Relaxed structures: C2N2Te2

Hydrostatic pressure was applied to C2N2Te2. The atoms and the lattice relaxed at each pressure.

C2N2Te2 (P212121), relaxed in HSE06+D3 (VASP):
{"group": "P2_12_12_1", "cell": {"a": 5.298, "b": 6.702, "c": 16.905}, "sites": [["C", "4a", 0.1042, 0.2126, 0.2798], ["C", "4a", 0.1611, 0.0351, 0.9868], ["N", "4a", 0.0458, 0.6343, 0.2592], ["N", "4a", 0.2028, 0.9361, 0.5394], ["Te", "4a", 0.0808, 0.4851, 0.6058], ["Te", "4a", 0.1428, 0.6352, 0.8506]]}

C2N2Te2 (P212121), relaxed in rev-vdW-DF2 (Quantum ESPRESSO):
{"group": "P2_12_12_1", "cell": {"a": 5.09, "b": 6.544, "c": 16.75}, "sites": [["C", "4a", 0.1103, 0.2268, 0.2772], ["C", "4a", 0.1368, 0.0394, 0.987], ["N", "4a", 0.0479, 0.652, 0.2646], ["N", "4a", 0.2213, 0.9323, 0.5411], ["Te", "4a", 0.1148, 0.4861, 0.6091], ["Te", "4a", 0.1249, 0.6162, 0.8523]]}

C2N2Te2 (P212121), relaxed in r2SCAN+D3(BJ) (VASP):
{"group": "P2_12_12_1", "cell": {"a": 5.099, "b": 6.504, "c": 16.875}, "sites": [["C", "4a", 0.1165, 0.226, 0.2782], ["C", "4a", 0.1321, 0.0411, 0.9847], ["N", "4a", 0.0383, 0.6517, 0.2638], ["N", "4a", 0.2292, 0.9277, 0.5383], ["Te", "4a", 0.1146, 0.4866, 0.6089], ["Te", "4a", 0.1254, 0.6212, 0.8521]]}

C2N2Te2 (P212121), at 1 GPa, relaxed in HSE06+D3 (VASP):
{"group": "P2_12_12_1", "cell": {"a": 5.115, "b": 6.466, "c": 16.573}, "sites": [["C", "4a", 0.1118, 0.2332, 0.2772], ["C", "4a", 0.1424, 0.0391, 0.9843], ["N", "4a", 0.0415, 0.6598, 0.2657], ["N", "4a", 0.2187, 0.9263, 0.5379], ["Te", "4a", 0.1056, 0.4802, 0.6097], ["Te", "4a", 0.131, 0.6146, 0.8529]]}

C2N2Te2 (P212121), at 1 GPa, relaxed in rev-vdW-DF2 (Quantum ESPRESSO):
{"group": "P2_12_12_1", "cell": {"a": 4.949, "b": 6.367, "c": 16.598}, "sites": [["C", "4a", 0.1164, 0.2354, 0.2762], ["C", "4a", 0.1208, 0.041, 0.9858], ["N", "4a", 0.0442, 0.6641, 0.2681], ["N", "4a", 0.235, 0.9284, 0.5408], ["Te", "4a", 0.1152, 0.6042, 0.8537], ["Te", "4a", 0.1347, 0.4853, 0.6114]]}

C2N2Te2 (P212121), at 1 GPa, relaxed in r2SCAN+D3(BJ) (VASP):
{"group": "P2_12_12_1", "cell": {"a": 4.971, "b": 6.34, "c": 16.661}, "sites": [["C", "4a", 0.1202, 0.0418, 0.9838], ["C", "4a", 0.1203, 0.2388, 0.277], ["N", "4a", 0.0366, 0.668, 0.2674], ["N", "4a", 0.2395, 0.9228, 0.5382], ["Te", "4a", 0.1184, 0.6065, 0.8537], ["Te", "4a", 0.1304, 0.4825, 0.6108]]}

C2N2Te2 (P212121), at 2 GPa, relaxed in HSE06+D3 (VASP):
{"group": "P2_12_12_1", "cell": {"a": 5.014, "b": 6.318, "c": 16.345}, "sites": [["C", "4a", 0.1172, 0.2404, 0.2769], ["C", "4a", 0.1253, 0.0405, 0.9842], ["N", "4a", 0.0402, 0.6691, 0.2672], ["N", "4a", 0.2351, 0.9218, 0.5388], ["Te", "4a", 0.1203, 0.6042, 0.8537], ["Te", "4a", 0.1249, 0.478, 0.6113]]}

C2N2Te2 (P212121), at 2 GPa, relaxed in rev-vdW-DF2 (Quantum ESPRESSO):
{"group": "P2_12_12_1", "cell": {"a": 4.854, "b": 6.244, "c": 16.488}, "sites": [["C", "4a", 0.112, 0.0413, 0.985], ["C", "4a", 0.1189, 0.2425, 0.2758], ["N", "4a", 0.0443, 0.6741, 0.2699], ["N", "4a", 0.2429, 0.9254, 0.5406], ["Te", "4a", 0.1096, 0.5945, 0.8546], ["Te", "4a", 0.1465, 0.4836, 0.6128]]}

C2N2Te2 (P212121), at 2 GPa, relaxed in r2SCAN+D3(BJ) (VASP):
{"group": "P2_12_12_1", "cell": {"a": 4.865, "b": 6.23, "c": 16.574}, "sites": [["C", "4a", 0.1139, 0.0415, 0.9831], ["C", "4a", 0.1214, 0.2458, 0.2764], ["N", "4a", 0.0369, 0.6773, 0.2697], ["N", "4a", 0.2453, 0.9212, 0.5382], ["Te", "4a", 0.1146, 0.5973, 0.8544], ["Te", "4a", 0.1394, 0.481, 0.6122]]}

C2N2Te2 (P212121), at 4 GPa, relaxed in HSE06+D3 (VASP):
{"group": "P2_12_12_1", "cell": {"a": 4.876, "b": 6.127, "c": 16.035}, "sites": [["C", "4a", 0.1086, 0.0412, 0.984], ["C", "4a", 0.1226, 0.2475, 0.2768], ["N", "4a", 0.0388, 0.6789, 0.2694], ["N", "4a", 0.2497, 0.9169, 0.5397], ["Te", "4a", 0.1097, 0.5906, 0.8552], ["Te", "4a", 0.1467, 0.4754, 0.6131]]}

C2N2Te2 (P212121), at 4 GPa, relaxed in rev-vdW-DF2 (Quantum ESPRESSO):
{"group": "P2_12_12_1", "cell": {"a": 4.696, "b": 6.057, "c": 16.455}, "sites": [["C", "4a", 0.1013, 0.0404, 0.9838], ["C", "4a", 0.1202, 0.25, 0.2757], ["N", "4a", 0.0462, 0.6863, 0.2721], ["N", "4a", 0.2451, 0.074, 0.0407], ["Te", "4a", 0.1028, 0.5822, 0.8556], ["Te", "4a", 0.1603, 0.4848, 0.615]]}

C2N2Te2 (P212121), at 4 GPa, relaxed in r2SCAN+D3(BJ) (VASP):
{"group": "P2_12_12_1", "cell": {"a": 4.727, "b": 6.067, "c": 16.409}, "sites": [["C", "4a", 0.1048, 0.0405, 0.9825], ["C", "4a", 0.1229, 0.2543, 0.2763], ["N", "4a", 0.039, 0.6892, 0.2716], ["N", "4a", 0.246, 0.0814, 0.0386], ["Te", "4a", 0.1082, 0.5837, 0.8555], ["Te", "4a", 0.153, 0.4784, 0.6137]]}
